Relaxed structures: La2CuO4

In La2CuO4, one Cu atom in 4 was replaced by Mn, Co or Sn. All runs used one cell of 28 atoms, in which the atoms and the lattice relaxed.

Mn substituting for Cu in La2CuO4 (Cmce), 1 in 4, spin-polarized, relaxed in r2SCAN:
28
Lattice="2.6816 -6.5022 -0.0006 5.3674 0.0022 5.5472 -5.3647 0 5.5447" pbc="T T T"
Cu 0 0 0
O 1.332 -6.347 1.394
O 2.698 -2.312 2.46
La -0.043 -1.771 2.676
La 2.638 -4.658 2.846
Cu -2.682 0 2.772
Mn 2.684 0.001 2.774
O 0.02 -4.049 3.101
O 1.348 -0.159 4.139
O 4.022 -0.156 4.136
O -1.345 -0.14 4.148
O -2.675 -4.063 5.22
O 2.682 -4.059 5.17
La 0.007 -4.703 5.459
La 5.356 -4.703 5.503
Cu 0.001 0.001 5.546
La -2.671 -1.797 5.588
La 2.677 -1.797 5.633
O 0.003 -2.441 5.921
O 5.359 -2.437 5.871
O 4.029 -6.36 6.943
O -1.338 -6.344 6.955
O 1.336 -6.341 6.952
O 2.664 -2.451 7.99
La 0.047 -1.842 8.246
La 2.727 -4.729 8.415
O -0.014 -4.188 8.632
O 1.352 -0.153 9.697

Mn substituting for Cu in La2CuO4 (Cmce), 1 in 4, spin-polarized, relaxed in PBEsol:
28
Lattice="2.6501 -6.4441 -0.0086 5.3005 0.0075 5.5283 -5.2969 0.0087 5.5249" pbc="T T T"
Cu 0 0 0
O 1.312 -6.29 1.376
O 2.659 -2.298 2.426
La -0.05 -1.746 2.659
La 2.6 -4.617 2.838
Cu -2.648 0.004 2.762
Mn 2.65 0.004 2.764
O 0.017 -3.999 3.102
O 1.345 -0.166 4.106
O 3.964 -0.176 4.096
O -1.328 -0.12 4.133
O 2.664 -4.023 5.146
O -2.651 -4.031 5.188
La 0.008 -4.659 5.428
La 5.29 -4.651 5.471
Cu 0.002 0.008 5.527
La -2.637 -1.776 5.574
La 2.646 -1.768 5.616
O -0.011 -2.405 5.899
O 5.305 -2.397 5.857
O -1.31 -6.252 6.949
O 1.309 -6.262 6.939
O 3.981 -6.308 6.912
O 2.637 -2.429 7.942
La 0.054 -1.811 8.207
La 2.704 -4.682 8.385
O -0.005 -4.13 8.619
O 1.342 -0.138 9.669

Mn substituting for Cu in La2CuO4 (Cmce), 1 in 4, spin-polarized, relaxed in HSE06:
28
Lattice="2.6933 -6.4317 0.0094 5.3968 -0.0039 5.6041 -5.3945 -0.0113 5.602" pbc="T T T"
Cu 0 0 0
O 1.328 -6.268 1.418
O 2.705 -2.296 2.433
La -0.021 -1.761 2.704
Cu -2.697 -0.006 2.801
Mn 2.698 -0.002 2.802
La 2.653 -4.608 2.891
O 0.037 -4.011 3.184
O -1.349 -0.172 4.18
O 4.092 -0.212 4.237
O 1.323 -0.227 4.254
O -2.711 -4.022 5.216
O 2.74 -4.01 5.173
La -0.01 -4.668 5.511
La 5.38 -4.657 5.547
Cu 0.001 -0.008 5.603
La -2.684 -1.79 5.668
La 2.706 -1.779 5.704
O -0.044 -2.437 6.043
O 5.406 -2.425 6
O 4.045 -6.275 7.035
O -1.396 -6.234 6.979
O 1.373 -6.22 6.962
O 2.659 -2.436 8.031
La 0.043 -1.839 8.325
La 2.717 -4.686 8.512
O -0.01 -4.151 8.782
O 1.367 -0.179 9.797

Co substituting for Cu in La2CuO4 (Cmce), 1 in 4, spin-polarized, relaxed in r2SCAN:
28
Lattice="2.6702 -6.511 0.0137 5.3491 -0.0082 5.4925 -5.3468 -0.0143 5.4903" pbc="T T T"
Cu 0 0 0
O 1.327 -6.387 1.388
O 2.694 -2.301 2.496
La -0.005 -1.792 2.67
Cu -2.673 -0.007 2.745
Co 2.675 -0.004 2.746
La 2.653 -4.68 2.813
O 0.04 -4.078 3.052
O 1.328 -0.165 4.131
O -1.333 -0.144 4.108
O 4.029 -0.149 4.124
O -2.674 -4.086 5.217
O 2.689 -4.09 5.154
La -0.004 -4.717 5.437
La 5.336 -4.731 5.438
Cu 0.001 -0.011 5.491
La -2.664 -1.803 5.558
La 2.676 -1.816 5.56
O -0.017 -2.443 5.842
O 5.346 -2.447 5.78
O -1.357 -6.384 6.873
O 1.344 -6.369 6.865
O 4.005 -6.39 6.889
O 2.632 -2.456 7.944
La 0.02 -1.854 8.183
La 2.677 -4.742 8.327
O -0.021 -4.233 8.501
O 1.346 -0.147 9.608

Co substituting for Cu in La2CuO4 (Cmce), 1 in 4, spin-polarized, relaxed in PBEsol:
28
Lattice="2.6389 -6.4458 0.0118 5.2843 -0.0074 5.47 -5.2805 -0.0112 5.4664" pbc="T T T"
Cu 0 0 0
O 1.313 -6.318 1.379
O 2.663 -2.265 2.485
La -0.007 -1.764 2.651
Cu -2.64 -0.006 2.733
Co 2.642 -0.004 2.735
La 2.619 -4.635 2.805
O 0.043 -4.028 3.054
O 1.336 -0.163 4.085
O 3.958 -0.155 4.079
O -1.314 -0.136 4.089
O 2.66 -4.054 5.126
O -2.643 -4.046 5.19
La -0.001 -4.67 5.407
La 5.273 -4.69 5.408
La -2.63 -1.774 5.541
La 2.643 -1.794 5.541
Cu 0.002 -0.009 5.468
O -0.017 -2.41 5.822
O 5.285 -2.418 5.759
O -1.315 -6.31 6.869
O 1.307 -6.301 6.863
O 3.956 -6.328 6.859
O 2.6 -2.436 7.895
La 0.024 -1.829 8.143
La 2.649 -4.7 8.298
O -0.02 -4.2 8.463
O 1.33 -0.146 9.569

Co substituting for Cu in La2CuO4 (Cmce), 1 in 4, spin-polarized, relaxed in HSE06:
28
Lattice="2.674 -6.4439 0.0178 5.3671 -0.0072 5.5512 -5.3627 -0.0209 5.547" pbc="T T T"
Cu 0 0 0
O 1.32 -6.299 1.406
O 2.697 -2.284 2.462
La 0.015 -1.77 2.688
Cu -2.681 -0.01 2.774
Co 2.684 -0.004 2.776
La 2.656 -4.628 2.855
O 0.066 -4.029 3.143
O -1.332 -0.181 4.139
O 1.334 -0.209 4.201
O 4.058 -0.179 4.179
O -2.678 -4.044 5.214
O 2.718 -4.045 5.157
La -0.017 -4.671 5.474
La 5.343 -4.687 5.485
Cu 0.002 -0.014 5.549
La -2.664 -1.785 5.631
La 2.696 -1.8 5.642
O 5.357 -2.428 5.902
O -0.04 -2.427 5.959
O -1.379 -6.293 6.937
O 1.344 -6.263 6.915
O 4.01 -6.291 6.977
O 2.613 -2.443 7.973
La 0.023 -1.844 8.261
La 2.664 -4.702 8.428
O -0.019 -4.188 8.654
O 1.359 -0.173 9.71

Sn substituting for Cu in La2CuO4 (Cmce), 1 in 4, relaxed in r2SCAN:
28
Lattice="2.8112 -6.4522 0 5.6139 -0.0045 5.7797 -5.533 0.0352 5.7011" pbc="T T T"
Cu 0 0 0
O 4.038 -5.97 1.723
O 2.483 -2.079 2.333
La -0.069 -1.659 2.642
La 2.481 -4.498 2.892
Cu -2.766 0.018 2.851
Sn 2.807 -0.002 2.89
O 0.076 -3.924 3.232
O -1.23 -0.095 4.151
O -4.025 -0.202 4.437
O 1.602 -0.275 4.497
O 2.98 -3.943 5.111
O -2.472 -3.973 5.282
La -0.053 -4.638 5.573
La -2.482 -1.742 5.67
Cu 0.04 0.015 5.74
La 5.375 -4.68 5.811
La 2.945 -1.784 5.907
O 5.364 -2.449 6.198
O -0.088 -2.479 6.37
O 6.917 -6.219 7.044
O 1.29 -6.146 6.984
O 4.122 -6.327 7.329
O 2.816 -2.498 8.249
La 0.412 -1.924 8.589
La 2.962 -4.762 8.839
O 0.409 -4.342 9.148
O -1.146 -0.451 9.758

Sn substituting for Cu in La2CuO4 (Cmce), 1 in 4, relaxed in PBEsol:
28
Lattice="2.7997 -6.4033 -0.0043 5.5762 -0.007 5.7405 -5.5044 0.0414 5.6707" pbc="T T T"
Cu 0 0 0
O 3.999 -5.915 1.697
O 2.44 -2.082 2.302
La -0.072 -1.642 2.626
Cu -2.752 0.021 2.835
La 2.449 -4.461 2.875
Sn 2.788 -0.004 2.87
O 0.072 -3.894 3.213
O -1.225 -0.084 4.129
O -4.001 -0.203 4.412
O 1.583 -0.278 4.483
O 2.992 -3.913 5.074
O -2.438 -3.946 5.239
La -0.07 -4.604 5.533
La -2.455 -1.728 5.64
Cu 0.036 0.017 5.706
La 5.326 -4.641 5.767
La 2.941 -1.765 5.874
O 5.31 -2.423 6.167
O -0.12 -2.456 6.333
O 1.288 -6.091 6.923
O 6.873 -6.166 6.994
O 4.097 -6.285 7.278
O 2.799 -2.475 8.194
La 0.422 -1.908 8.532
La 2.944 -4.727 8.781
O 0.432 -4.287 9.105
O -1.128 -0.454 9.71

Sn substituting for Cu in La2CuO4 (Cmce), 1 in 4, relaxed in HSE06:
28
Lattice="2.8694 -6.4123 -0.0081 5.7392 0.0067 5.7967 -5.6307 0.0494 5.6928" pbc="T T T"
Cu 0 0 0
O 4.116 -5.866 1.811
O 2.46 -2.027 2.283
La -0.006 -1.621 2.635
Cu -2.815 0.025 2.846
La 2.495 -4.439 2.901
Sn 2.87 0.003 2.898
O 0.16 -3.85 3.299
O -1.221 -0.125 4.134
O -4.078 -0.205 4.435
O 1.72 -0.306 4.544
O 3.192 -3.9 5.04
O -2.474 -3.931 5.226
La -0.143 -4.583 5.574
La -2.479 -1.704 5.666
Cu 0.054 0.028 5.745
La 5.457 -4.652 5.815
La 3.121 -1.773 5.908
O 5.452 -2.425 6.256
O -0.214 -2.456 6.442
O 1.258 -6.05 6.938
O 7.056 -6.151 7.047
O 4.199 -6.231 7.348
O 2.818 -2.506 8.182
La 0.483 -1.918 8.58
La 2.984 -4.735 8.846
O 0.518 -4.33 9.199
O -1.138 -0.49 9.671
